Computed properties of FeNi5Pt8In2 (Fmmm)

FeNi5Pt8In2 was derived from Fe3Pt4Al (Pmmm) by replacing Al by In, then replacing 83.3% of the Fe by Ni in an ordered pattern.

r2SCAN: meta-GGA DFT (our DFT code), gave the structure
HSE06: hybrid DFT (our DFT code), at the r2SCAN geometry
PBEsol: plane-wave DFT (our DFT code), relaxed for itself

Computing times, on virtual CPUs of a shared AMD EPYC server
Method | k-points | One run
r2SCAN (our DFT code) | 6×6×6 | 4 min on 2 CPUs
r2SCAN (VASP) | 6×6×6 | not given
PBEsol (our DFT code) | 6×6×6 | 2.8 min on 2 CPUs
r2SCAN+rVV10 (our DFT code) | 6×6×6 | 2.2 min on 2 CPUs
HSE06 (our DFT code) | 6×6×6 | 3.1 min on 16 CPUs
PBEsol+DMFT (w2dynamics) | 6×6×6 | not given
One run is the wall time to compute the 16-atom cell from scratch, at fixed geometry with those k-points, plus any analysis of its bands, orbitals and charges, which differs between methods. DMFT's k-points and times are for primitive cells, which can have fewer atoms, and one run covers its bands and all the iterations of its loop.

r2SCAN tends to overstate a metal's moments. HSE06 tends to make a metal's bands too wide and its moments too large, so a GGA is often nearer to measurement. The density of states is a broadened average over interpolated bands, and can be 20% or more from the value at the Fermi level itself. The spins were started parallel, and another order may lie lower.

{"space_group": "Fmmm (No. 69)", "abc_angstrom": [7.427, 7.871, 15.633], "angles": [90, 90, 90], "sites": [["In", "8i", 0, 0, 0.2486], ["Fe", "4a", 0, 0, 0], ["Ni", "4b", 0, 0, 0.5], ["Ni", "16m", 0, 0.2475, 0.1179], ["Pt", "8e", 0.25, 0.25, 0], ["Pt", "8f", 0.25, 0.25, 0.25], ["Pt", "16n", 0.2533, 0, 0.1183]]}

At 0 K, the machine-learned potential MACE-MPA-0 finds no imaginary vibration in a supercell of 64 atoms. Its r2SCAN energy of mixing from Fe3Pt4In and Ni3Pt4In in the Pmmm structure is −30 meV/atom.

Formation energy (eV/atom): r2SCAN gives −0.278, PBEsol gives −0.206
Spin moment per atom (μB): r2SCAN gives 0.60, HSE06 gives 0.66, PBEsol gives 0.51
Volume per atom (Å³): r2SCAN gives 14.28, PBEsol gives 13.99
Density of states within 0.4 eV of E_F (states/eV per atom): r2SCAN gives 0.67, HSE06 gives 0.31, PBEsol gives 0.98

It has no band gap in r2SCAN, and the states at the Fermi level are mainly Ni d and Pt d. It has none in HSE06 either. Dynamical mean-field theory (PBEsol+DMFT in w2dynamics; U = 6.6 eV and J = 0.82 eV on Fe d; U = 8.5 eV and J = 0.93 eV on Ni d) describes the paramagnet at 600 K. Such results depend on U and J. The paramagnet is a metal whose carriers scatter off the localised d electrons of Fe, so no mass enhancement is given. It has unscreened d moments of up to 2.9 μB.